Relaxed structures: Ga3AlSb4

The amount of Sn in Ga3AlSb4 was varied, by putting it in place of one Sb atom (site 2 of 4) in cells of 32 and 8 atoms. In each cell the atoms and the lattice relaxed.

Ga3AlSb4 (P3m1), relaxed in PBEsol+D3(BJ) (GPAW):
{"group": "P3m1", "cell": {"a": 4.269, "c": 14.055}, "sites": [["Al", "1a", 0, 0, 0.2501], ["Ga", "1a", 0, 0, 0.7497], ["Ga", "1c", "2/3", "1/3", 0.5004], ["Ga", "1c", "2/3", "1/3", 0.999], ["Sb", "1a", 0, 0, 0.0621], ["Sb", "1a", 0, 0, 0.563], ["Sb", "1c", "2/3", "1/3", 0.3137], ["Sb", "1c", "2/3", "1/3", 0.8122]]}

Ga3AlSb4 (P3m1), relaxed in MS2 (VASP):
{"group": "P3m1", "cell": {"a": 4.309, "c": 14.242}, "sites": [["Al", "1a", 0, 0, 0.2507], ["Ga", "1a", 0, 0, 0.7491], ["Ga", "1c", "2/3", "1/3", 0.4995], ["Ga", "1c", "2/3", "1/3", 0.9985], ["Sb", "1a", 0, 0, 0.0623], ["Sb", "1a", 0, 0, 0.5631], ["Sb", "1c", "2/3", "1/3", 0.3144], ["Sb", "1c", "2/3", "1/3", 0.8126]]}

Sn substituting for Sb (site 2 of 4) in Ga3AlSb4 (P3m1), 6.25% Sn, relaxed in r2SCAN (VASP):
{"group": "P3m1", "cell": {"a": 8.653, "c": 14.313}, "sites": [["Al", "1c", "2/3", "1/3", 0.2485], ["Al", "3d", 0.167, 0.334, 0.2503], ["Ga", "1a", 0, 0, 0.5004], ["Ga", "1a", 0, 0, 0.9962], ["Ga", "1c", "2/3", "1/3", 0.7516], ["Ga", "3d", 0.0015, 0.5007, 0.9982], ["Ga", "3d", 0.1638, 0.3277, 0.7494], ["Ga", "3d", 0.5004, 0.0008, 0.4998], ["Sb", "1a", 0, 0, 0.314], ["Sb", "1c", "2/3", "1/3", 0.0607], ["Sb", "1c", "2/3", "1/3", 0.5647], ["Sb", "3d", 0.003, 0.5015, 0.812], ["Sb", "3d", 0.1662, 0.3324, 0.0631], ["Sb", "3d", 0.1674, 0.3349, 0.5636], ["Sb", "3d", 0.5005, 0.001, 0.3139], ["Sn", "1a", 0, 0, 0.8141]]}

Sn substituting for Sb (site 2 of 4) in Ga3AlSb4 (P3m1), 6.25% Sn, relaxed in PBE (VASP):
{"group": "P3m1", "cell": {"a": 8.753, "c": 14.483}, "sites": [["Al", "1c", "2/3", "1/3", 0.2483], ["Al", "3d", 0.1671, 0.3342, 0.2504], ["Ga", "1a", 0, 0, 0.4997], ["Ga", "1a", 0, 0, 0.9966], ["Ga", "1c", "2/3", "1/3", 0.7517], ["Ga", "3d", 0.0017, 0.5008, 0.9989], ["Ga", "3d", 0.1639, 0.3279, 0.7489], ["Ga", "3d", 0.5006, 0.0011, 0.4992], ["Sb", "1a", 0, 0, 0.3132], ["Sb", "1c", "2/3", "1/3", 0.0613], ["Sb", "1c", "2/3", "1/3", 0.5648], ["Sb", "3d", 0.0032, 0.5016, 0.8125], ["Sb", "3d", 0.1661, 0.3322, 0.064], ["Sb", "3d", 0.1675, 0.3351, 0.5632], ["Sb", "3d", 0.5006, 0.0012, 0.3132], ["Sn", "1a", 0, 0, 0.8145]]}

Sn substituting for Sb (site 2 of 4) in Ga3AlSb4 (P3m1), 6.25% Sn, relaxed in LDA (CP2K):
{"group": "P3m1", "cell": {"a": 8.54, "c": 14.12}, "sites": [["Al", "1c", "2/3", "1/3", 0.2483], ["Al", "3d", 0.167, 0.3341, 0.2503], ["Ga", "1a", 0, 0, 0.5003], ["Ga", "1a", 0, 0, 0.9956], ["Ga", "1c", "2/3", "1/3", 0.7521], ["Ga", "3d", 0.0017, 0.5009, 0.9981], ["Ga", "3d", 0.1632, 0.3265, 0.7496], ["Ga", "3d", 0.5004, 0.0009, 0.4999], ["Sb", "1a", 0, 0, 0.3139], ["Sb", "1c", "2/3", "1/3", 0.0605], ["Sb", "1c", "2/3", "1/3", 0.5651], ["Sb", "3d", 0.0035, 0.5018, 0.8118], ["Sb", "3d", 0.166, 0.332, 0.063], ["Sb", "3d", 0.1673, 0.3347, 0.5637], ["Sb", "3d", 0.5005, 0.0011, 0.3138], ["Sn", "1a", 0, 0, 0.8139]]}

Sn substituting for Sb (site 2 of 4) in Ga3AlSb4 (P3m1), 25% Sn, relaxed in r2SCAN (VASP):
8
Lattice="2.1513 -3.7261 0 -4.3025 0 0 0 0 -14.4985" pbc="T T T"
Ga 0 -2.484 -14.467
Sn 0 -2.484 -11.82
Ga 0 0 -10.817
Sb 0 0 -8.163
Ga 0 -2.484 -7.228
Sb 0 -2.484 -4.562
Al 0 0 -3.62
Sb 0 0 -0.943

Sn substituting for Sb (site 2 of 4) in Ga3AlSb4 (P3m1), 25% Sn, relaxed in PBE (VASP):
8
Lattice="2.1767 -3.7701 0 -4.3533 0 0 0 0 -14.6657" pbc="T T T"
Ga 0 -2.513 -14.643
Sn 0 -2.513 -11.962
Ga 0 0 -10.941
Sb 0 0 -8.251
Ga 0 -2.513 -7.303
Sb 0 -2.513 -4.604
Al 0 0 -3.664
Sb 0 0 -0.965

Sn substituting for Sb (site 2 of 4) in Ga3AlSb4 (P3m1), 25% Sn, relaxed in PBEsol+D3(BJ) (GPAW):
8
Lattice="2.1157 -3.6645 0 -4.2314 0 0 0 0 -14.3084" pbc="T T T"
Ga 0 -2.443 -14.273
Sn 0 -2.443 -11.669
Ga 0 0 -10.677
Sb 0 0 -8.061
Ga 0 -2.443 -7.129
Sb 0 -2.443 -4.506
Al 0 0 -3.567
Sb 0 0 -0.932

Sn substituting for Sb (site 2 of 4) in Ga3AlSb4 (P3m1), 25% Sn, relaxed in LDA (CP2K):
8
Lattice="2.1206 -3.673 0 -4.2412 0 0 0 0 -14.2944" pbc="T T T"
Ga 0 -2.449 -14.25
Sn 0 -2.449 -11.652
Ga 0 0 -10.681
Sb 0 0 -8.06
Ga 0 -2.449 -7.129
Sb 0 -2.449 -4.497
Al 0 0 -3.563
Sb 0 0 -0.922
